Computed properties of Ca2PbSnO6 (C2/m)

Ca2PbSnO6 was modelled from Ba2PbSnO6 (C2/m; itself made from BaSnO3 by substitution) by replacing Ba by Ca.

How was it computed?
VASP relaxed the cell in PBE, with PBE PAW potentials (O, Ca_sv, Sn_d, Pb_d), a 520 eV cutoff, Gaussian smearing of 0.02 eV. That geometry also served for the hybrid HSE06@PBE (GPAW). A copy was also relaxed with the machine-learned potential MACE-MPA-0.

Computing times, on virtual CPUs of a shared server
Method | k-points | One run
PBE (VASP) | 5×5×5 | not given
HSE06@PBE (GPAW) | 3×3×3 | 5.3 min on 4 CPUs
MACE-MPA-0 | n/a | 5.8 s on 1 CPU
One run is the wall time to compute the 10-atom cell from scratch, at fixed geometry with those k-points, plus any analysis of its bands, orbitals and charges, which differs between methods.

Spin-orbit coupling is left out of the properties listed below, though the crystal holds Pb.

Where are the atoms?
{"space_group": "C2/m (No. 12)", "abc_angstrom": [9.996, 5.83, 5.754], "angles": [90, 124.55, 90], "sites": [["O", "8j", 0.4274, 0.2546, 0.1698], ["O", "4i", 0.2416, 0, 0.3664], ["Sn", "2a", 0, 0, 0], ["Ca", "4i", 0.7488, 0, 0.2192], ["Pb", "2d", 0, 0.5, 0.5]]}

Ca has 5 O at 2.33 to 2.43 Å; Sn has 6 O at 2.08 to 2.12 Å; Pb has 6 O at 2.19 to 2.24 Å.

What is known of its stability?
At 0 K, MACE-MPA-0 finds it unstable, with imaginary vibration at the zone centre (down to 60i cm⁻¹).

What does the calculation predict?
Property | Method and value
Band gap (eV) | PBE gives 0.91, HSE06@PBE gives 2.02
Formation energy (eV/atom) | PBE gives −1.964, MACE-MPA-0 gives −2.121
Volume per atom (Å³) | PBE gives 13.81, MACE-MPA-0 gives 13.78
Bulk modulus (GPa) | MACE-MPA-0 gives 136
Harmonic-mean electron mass (m_e) | PBE gives 0.411
Harmonic-mean hole mass (m_e) | PBE gives 1.59

In PBE the gap is indirect; the valence edge is mainly O p.